Crystal record: ZnTlScO4 (R3m)

ZnTlScO4 was built from ZnTlAlO4 (R3m; itself made from InGaZnO4 by substitution) by replacing Al by Sc.

The DFT code relaxed the cell in PBE, with the DFT code's soft PAW datasets, plane waves to 420 eV, Gaussian smearing of 0.02 eV. That geometry also served for the hybrid PBE0. A copy was also relaxed with the machine-learned potential SevenNet-l3i5+D3(BJ) and r2SCAN.

Computing times, on virtual CPUs of a shared Intel Xeon (Granite Rapids) server
Method | k-points | One run
PBE | 8×8×8 | 55 s on 1 CPU
r2SCAN | 8×8×8 | 43 s on 1 CPU
PBE0 | 5×5×5 | 96 s on 2 CPUs
SevenNet-l3i5+D3(BJ) | n/a | under 1 s on 1 CPU
One run is the wall time to compute the 7-atom cell from scratch, at fixed geometry with those k-points, plus any analysis of its bands, orbitals and charges, which differs between methods.

Spin-orbit coupling is left out of the properties listed below, though the crystal holds Tl.

The crystal is trigonal, R3m (No. 160, hexagonal axes), with a = 3.488 Å, c = 27.135 Å. Its sites are O 3a (0, 0, 0.7074), 3a (0, 0, 0.2896), 3a (0, 0, 0.8772), 3a (0, 0, 0.1331); Sc 3a (0, 0, 0.2120); Zn 3a (0, 0, 0.7808); Tl 3a (0, 0, 0.9998). Sc has 5 O at 2.01 to 2.14 Å; Tl has 6 O at 2.30 to 2.33 Å; Zn has 5 O at 1.99 to 2.62 Å.

At 0 K, PBE finds no imaginary vibration at the zone centre.

Property | PBE | PBE0 | SevenNet-l3i5+D3(BJ) | r2SCAN
Band gap (eV) | 0.92 | 2.84 | n/a | 1.33
Formation energy (eV/atom) | −1.836 | n/a | −1.910 | −2.055
Volume per atom (Å³) | 13.62 | n/a | 13.44 | 13.16
Bulk modulus (GPa) | 130 | n/a | 135 | n/a
Harmonic-mean electron mass (m_e) | 0.223 | n/a | n/a | 0.262
Harmonic-mean hole mass (m_e) | 1.38 | n/a | n/a | 1.37
Shear modulus (GPa) | 43 | n/a | 41 | n/a
Debye temperature from elasticity (K) | 358 | n/a | 350 | n/a
Highest TO phonon at Γ (cm⁻¹) | 549 | n/a | 582 | n/a

In PBE the gap is indirect; the valence edge is mainly O p.